Trigonal Mg3Zn3Se4O2 from first principles

This crystal was built from MgZnO2 (P-6m2; itself made from MgO by substitution) by replacing 66.7% of the O by Se in an ordered pattern.

r2SCAN: meta-GGA DFT (VASP), gave the structure
PBEsol: plane-wave DFT (VASP), relaxed for itself
MACE-MPA-0+D3(BJ): machine-learned potential, relaxed for itself
PBEsol+D3(BJ): plane-wave DFT (GPAW), relaxed for itself

Computing times, on virtual CPUs of a shared Intel Xeon server
Method | k-points | One run
r2SCAN (VASP) | 5×5×5 | not given
r2SCAN (GPAW) | 5×5×5 | 20 min on 8 CPUs
PBEsol (VASP) | 5×5×5 | not given
PBEsol+D3(BJ) (GPAW) | 5×5×5 | 2.8 min on 6 CPUs
SCAN (VASP) | 5×5×5 | not given
MACE-MPA-0+D3(BJ) | n/a | under 1 s on 1 CPU
One run is the wall time to compute the 12-atom cell from scratch, at fixed geometry with those k-points, plus any analysis of its bands, orbitals and charges, which differs between methods.

A machine-learned potential finds that this structure, once disturbed, distorts and gains at least 198 meV per atom.

data_Mg3Zn3Se4O2
_symmetry_space_group_name_H-M 'R32'
_symmetry_Int_Tables_number 155
_cell_length_a 7.251
_cell_length_b 7.251
_cell_length_c 15.448
_cell_angle_alpha 90
_cell_angle_beta 90
_cell_angle_gamma 120
loop_
_atom_site_label
_atom_site_fract_x
_atom_site_fract_y
_atom_site_fract_z
Se1 0 0.3338 0.5
Se2 0 0 0
O1 0 0 0.3344
Mg1 0 0 0.2068
Mg2 0 0 0.5
Zn1 0 0.348 0

Zn has 2 O at 2.37 and 3 Se at 2.52 to 2.58 Å.

Property | r2SCAN | PBEsol | MACE-MPA-0+D3(BJ) | PBEsol+D3(BJ)
Formation energy (eV/atom) | −1.105 | −0.936 | −1.002 | n/a
Volume per atom (Å³) | 19.54 | 19.41 | 19.13 | 18.75

It has no band gap in r2SCAN.

At 0 K, PBEsol finds it unstable, with imaginary vibration at the zone centre (down to 192i cm⁻¹).